Relaxed structures: Co

One point defect at a time was put into strained Co: Co vacancy; H interstitial. The perfect cell has 27 atoms. Its lattice was held, and the atoms relaxed.

Co (I4/mmm), under +2.4% of biaxial strain in the (001) plane, spin-polarized, relaxed in PBE (Quantum ESPRESSO):
{"group": "I4/mmm", "cell": {"a": 2.555, "c": 3.41}, "sites": [["Co", "2a", 0, 0, 0]]}

A neutral Co vacancy in Co (I4/mmm), under +2.4% of biaxial strain in the (001) plane, 27-atom cell, spin-polarized, relaxed in PBE (Quantum ESPRESSO):
{"group": "I4/mmm", "cell": {"a": 7.664, "c": 10.23}, "sites": [["Co", "4e", 0, 0, 0.3289], ["Co", "8h", 0.1655, 0.1655, 0.5], ["Co", "8i", 0, 0.3387, 0], ["Co", "16m", 0.167, 0.167, 0.1635], ["Co", "16n", 0, 0.3315, 0.3316]]}

A neutral H interstitial in Co (I4/mmm), under +2.4% of biaxial strain in the (001) plane, 27-atom cell, spin-polarized, relaxed in PBE (Quantum ESPRESSO):
{"group": "I4/mmm", "cell": {"a": 7.664, "c": 10.23}, "sites": [["Co", "2a", 0, 0, 0], ["Co", "4e", 0, 0, 0.3274], ["Co", "8h", 0.1691, 0.1691, 0.5], ["Co", "8i", 0, 0.3334, 0], ["Co", "16m", 0.1671, 0.1671, 0.1663], ["Co", "16n", 0, 0.3342, 0.3329], ["H", "2b", 0, 0, 0.5]]}
